NaBaF3 (Pm-3m)

NaBaF3 was built from LiBaF3 (Pm-3m) by replacing Li by Na.

How was it computed?
Structure relaxed by PBEsol in the program Quantum ESPRESSO. Also run on that structure: G0W0@PBE (ABINIT). Relaxed separately: the machine-learned potential PET-MAD-S 1.6 and r2SCAN (GPAW).

Computing times, on virtual CPUs of a shared Intel Xeon server
Method | k-points | One run
PBEsol (Quantum ESPRESSO) | 7×7×7 | not given
r2SCAN (GPAW) | 7×7×7 | 70 s on 2 CPUs
HSE06@PBE (GPAW) | 4×4×4 | 84 s on 2 CPUs
G0W0@PBE (ABINIT) | 3×3×3 | not given
PET-MAD-S 1.6 | n/a | under 1 s on 1 CPU
One run is the wall time to compute the 5-atom cell from scratch, at fixed geometry with those k-points, plus any analysis of its bands, orbitals and charges, which differs between methods.

A machine-learned potential finds that this structure, once disturbed, distorts and gains at least 94 meV per atom. The G0W0@PBE gap is rough, as its k-mesh is coarse.

Where are the atoms?
The crystal is cubic (Pm-3m). Its primitive cell in fractional coordinates:
a, b, c = 4.207, 4.207, 4.207 Å; α, β, γ = 90°, 90°, 90°
Na 0.5 0.5 0.5
F 0 0.5 0.5
F 0.5 0.5 0
F 0.5 0 0.5
Ba 0 0 0

Na has 6 F at 2.10 Å.

What does the calculation predict?
Property | Method and value
Band gap (eV) | PBEsol gives 6.06, G0W0@PBE gives 9.43, r2SCAN gives 6.79
Formation energy (eV/atom) | PBEsol gives −3.269, PET-MAD-S 1.6 gives −3.636, r2SCAN gives −3.558
Volume per atom (Å³) | PBEsol gives 14.89, PET-MAD-S 1.6 gives 14.84, r2SCAN gives 15.01
Bulk modulus (GPa) | PBEsol gives 62, PET-MAD-S 1.6 gives 62
Harmonic-mean electron mass (m_e) | PBEsol gives 0.651, r2SCAN gives 0.639
Harmonic-mean hole mass (m_e) | PBEsol gives 1.99, r2SCAN gives 2.14
Mean electronic permittivity | PBEsol gives 2.51

In PBEsol the gap is direct; the valence edge is mainly F p; the conduction edge is mainly Ba d.

What is known of its stability?
At 0 K, PBEsol finds it unstable, with imaginary vibration at the zone centre (down to 70i cm⁻¹).